Relaxed structures: In2SiO5

In In2SiO5, one In atom in 8 (site 4 of 4) was replaced by Mg, Ga or Pb. All runs used one cell of 32 atoms, in which the atoms and the lattice relaxed.

In2SiO5 (P-1), relaxed in r2SCAN+rVV10:
{"group": "P-1", "cell": {"a": 6.275, "b": 7.65, "c": 8.58, "alpha": 105.55, "beta": 90.85, "gamma": 101.1}, "sites": [["In", "2i", 0.0457, 0.6969, 0.2983], ["In", "2i", 0.188, 0.1331, 0.9443], ["In", "2i", 0.3677, 0.8988, 0.628], ["In", "2i", 0.4683, 0.3567, 0.7061], ["O", "2i", 0.0326, 0.727, 0.5544], ["O", "2i", 0.0717, 0.7106, 0.0497], ["O", "2i", 0.1252, 0.1059, 0.1716], ["O", "2i", 0.1961, 0.1362, 0.6995], ["O", "2i", 0.2233, 0.4725, 0.2758], ["O", "2i", 0.2394, 0.5236, 0.782], ["O", "2i", 0.3324, 0.8877, 0.8696], ["O", "2i", 0.3603, 0.8676, 0.3731], ["O", "2i", 0.4022, 0.2856, 0.4366], ["O", "2i", 0.4957, 0.6975, 0.0467], ["Si", "2i", 0.1764, 0.2809, 0.3352], ["Si", "2i", 0.2823, 0.706, 0.9408]]}

Mg substituting for In (site 4 of 4) in In2SiO5 (P-1), 1 in 8, spin-polarized, relaxed in r2SCAN:
32
Lattice="6.2477 -0.0288 -0.0321 1.5037 7.4978 0.0143 -0.0531 2.3918 8.2822" pbc="T T T"
In 5.276 1.111 0.443
O 0.885 2.303 0.408
O 3.546 2.353 0.408
Si 5.533 5.427 0.466
O 5.496 6.947 1.082
O 2.123 7.097 1.42
O 5.52 4.419 1.769
O 2.181 4.612 2.294
In 3.84 3.338 2.423
O 5.221 1.702 2.468
In 0.726 2.98 2.48
Si 2.175 6.194 2.789
O 2.423 1.861 3.085
In 5.27 7.571 3.104
O 3.549 6.389 3.642
O 7.107 6.48 3.663
O 0.589 3.377 4.6
O 4.142 3.425 4.63
In 2.43 2.204 5.203
O 5.25 7.95 5.191
Si 5.521 3.703 5.476
Mg 3.856 6.548 5.833
In 6.965 6.836 5.797
O 2.502 8.128 5.808
O 5.452 5.275 5.929
O 2.241 5.499 6.498
O 5.577 2.786 6.836
O 2.201 2.944 7.18
Si 2.172 4.48 7.772
O 6.819 7.594 7.849
In 2.434 8.744 7.813
O 4.151 7.498 7.874

Mg substituting for In (site 4 of 4) in In2SiO5 (P-1), 1 in 8, spin-polarized, relaxed in PBEsol:
32
Lattice="6.2522 -0.0306 -0.0269 1.5026 7.5031 0.0098 -0.0469 2.3873 8.2922" pbc="T T T"
In 5.274 1.107 0.441
O 0.874 2.306 0.41
O 3.549 2.361 0.407
Si 5.538 5.425 0.471
O 5.493 6.956 1.084
O 2.121 7.11 1.414
O 5.528 4.423 1.791
O 2.185 4.61 2.285
In 3.846 3.339 2.432
O 5.224 1.699 2.47
In 0.728 2.98 2.479
Si 2.178 6.199 2.788
O 2.428 1.859 3.089
In 5.276 7.57 3.109
O 3.556 6.391 3.647
O 7.108 6.483 3.673
O 0.597 3.376 4.594
O 4.139 3.428 4.639
In 2.424 2.2 5.208
O 5.254 7.953 5.196
Si 5.531 3.702 5.483
Mg 3.861 6.548 5.847
In 6.977 6.843 5.807
O 2.508 8.129 5.818
O 5.462 5.281 5.94
O 2.241 5.495 6.497
O 5.588 2.775 6.846
O 2.209 2.931 7.19
Si 2.173 4.476 7.778
In 2.452 8.734 7.826
O 4.164 7.483 7.881
O 6.839 7.586 7.862

Ga substituting for In (site 4 of 4) in In2SiO5 (P-1), 1 in 8, relaxed in r2SCAN:
32
Lattice="6.2199 -0.0271 -0.0138 1.4989 7.4785 0.0074 -0.0283 2.373 8.2415" pbc="T T T"
O 0.897 2.332 0.361
O 3.559 2.343 0.408
In 5.281 1.093 0.458
Si 5.525 5.385 0.46
O 5.471 6.91 1.068
O 2.172 7.079 1.449
O 5.499 4.404 1.774
O 2.188 4.594 2.286
In 3.832 3.312 2.417
O 5.213 1.675 2.479
In 0.727 2.98 2.453
Si 2.176 6.159 2.809
O 2.4 1.832 3.071
In 5.245 7.544 3.081
O 3.532 6.354 3.717
O 7.068 6.453 3.679
O 0.573 3.429 4.573
O 4.104 3.405 4.61
In 2.382 2.233 5.163
O 5.188 7.888 5.201
Si 5.463 3.708 5.463
Ga 3.849 6.581 5.79
In 6.95 6.811 5.791
O 2.545 8.053 5.778
O 5.342 5.304 5.921
O 2.34 5.488 6.427
O 5.57 2.775 6.803
O 2.212 2.926 7.142
Si 2.225 4.463 7.723
O 4.187 7.431 7.791
O 6.848 7.55 7.819
In 2.486 8.7 7.8

Ga substituting for In (site 4 of 4) in In2SiO5 (P-1), 1 in 8, relaxed in PBEsol:
32
Lattice="6.2272 -0.026 -0.0112 1.502 7.4859 0.0047 -0.0244 2.3716 8.2463" pbc="T T T"
O 0.889 2.338 0.362
O 3.566 2.353 0.409
In 5.282 1.096 0.456
Si 5.533 5.391 0.462
O 5.472 6.925 1.067
O 2.175 7.095 1.445
O 5.509 4.413 1.789
O 2.192 4.594 2.277
In 3.839 3.315 2.421
O 5.22 1.676 2.48
In 0.73 2.981 2.452
Si 2.181 6.165 2.807
O 2.405 1.833 3.073
In 5.254 7.549 3.083
O 3.544 6.358 3.719
O 7.073 6.46 3.685
O 0.584 3.428 4.57
O 4.108 3.408 4.613
In 2.386 2.234 5.166
O 5.199 7.896 5.203
Si 5.475 3.708 5.468
Ga 3.857 6.584 5.796
In 6.962 6.817 5.797
O 2.551 8.06 5.782
O 5.357 5.311 5.93
O 2.342 5.488 6.42
O 5.584 2.766 6.81
O 2.222 2.918 7.147
Si 2.228 4.464 7.727
O 4.195 7.427 7.792
O 6.868 7.55 7.824
In 2.497 8.703 7.807

Pb substituting for In (site 4 of 4) in In2SiO5 (P-1), 1 in 8, spin-polarized, relaxed in r2SCAN:
32
Lattice="6.3614 -0.0306 -0.0442 1.5291 7.5749 -0.0306 -0.0703 2.3701 8.3209" pbc="T T T"
O 3.588 2.363 0.341
In 5.347 1.11 0.422
O 0.898 2.234 0.472
Si 5.635 5.487 0.459
O 5.62 7.022 1.05
O 2.077 7.145 1.357
O 5.636 4.454 1.75
O 2.201 4.644 2.315
O 5.285 1.759 2.433
In 3.913 3.413 2.399
In 0.738 3.004 2.479
Si 2.188 6.254 2.72
In 5.399 7.723 3.026
O 2.504 1.928 3.097
O 3.64 6.499 3.443
O 7.28 6.584 3.641
O 0.588 3.283 4.6
O 4.237 3.498 4.68
O 5.377 8.071 5.131
In 2.477 2.25 5.208
Si 5.668 3.63 5.488
Pb 3.901 6.412 5.809
In 7.081 6.946 5.772
O 2.507 8.211 5.794
O 5.785 5.207 5.959
O 2.037 5.436 6.571
O 5.674 2.735 6.859
O 2.205 2.894 7.212
Si 2.139 4.413 7.846
O 6.876 7.632 7.831
In 2.438 8.803 7.81
O 4.183 7.585 7.964

Pb substituting for In (site 4 of 4) in In2SiO5 (P-1), 1 in 8, spin-polarized, relaxed in PBEsol:
32
Lattice="6.3605 -0.0294 -0.0421 1.5304 7.5841 -0.0329 -0.067 2.3697 8.3193" pbc="T T T"
O 3.588 2.384 0.329
In 5.338 1.12 0.415
O 0.889 2.245 0.465
Si 5.64 5.493 0.461
O 5.613 7.039 1.046
O 2.08 7.166 1.357
O 5.64 4.465 1.765
O 2.202 4.646 2.308
O 5.284 1.763 2.428
In 3.914 3.42 2.401
In 0.74 3.005 2.474
Si 2.187 6.262 2.722
In 5.398 7.73 3.025
O 2.506 1.93 3.096
O 3.643 6.503 3.459
O 7.266 6.594 3.643
O 0.597 3.284 4.594
O 4.235 3.513 4.681
O 5.376 8.078 5.132
In 2.481 2.255 5.207
Si 5.674 3.635 5.493
Pb 3.908 6.417 5.818
In 7.085 6.96 5.771
O 2.512 8.216 5.796
O 5.793 5.217 5.993
O 2.033 5.411 6.518
O 5.675 2.721 6.863
O 2.218 2.881 7.215
Si 2.138 4.415 7.831
O 6.895 7.631 7.833
In 2.448 8.811 7.813
O 4.187 7.579 7.957

Pb substituting for In (site 4 of 4) in In2SiO5 (P-1), 1 in 8, spin-polarized, relaxed in r2SCAN+rVV10:
32
Lattice="6.3442 -0.031 -0.0481 1.5243 7.5355 -0.0314 -0.0755 2.3579 8.2921" pbc="T T T"
O 3.58 2.365 0.339
In 5.332 1.111 0.411
O 0.889 2.235 0.463
Si 5.62 5.456 0.454
O 5.594 6.994 1.032
O 2.068 7.129 1.351
O 5.621 4.442 1.756
O 2.187 4.622 2.281
O 5.27 1.748 2.428
In 3.9 3.402 2.39
In 0.733 2.986 2.471
Si 2.175 6.224 2.705
In 5.38 7.681 3.01
O 2.493 1.913 3.082
O 3.63 6.456 3.426
O 7.248 6.54 3.624
O 0.591 3.278 4.585
O 4.22 3.493 4.66
O 5.361 8.035 5.114
In 2.469 2.24 5.192
Si 5.652 3.609 5.47
In 7.058 6.912 5.748
Pb 3.888 6.37 5.782
O 2.497 8.169 5.764
O 5.768 5.176 5.971
O 2.027 5.396 6.528
O 5.651 2.696 6.83
O 2.204 2.871 7.196
Si 2.129 4.392 7.817
O 6.861 7.579 7.808
In 2.427 8.751 7.785
O 4.165 7.529 7.93
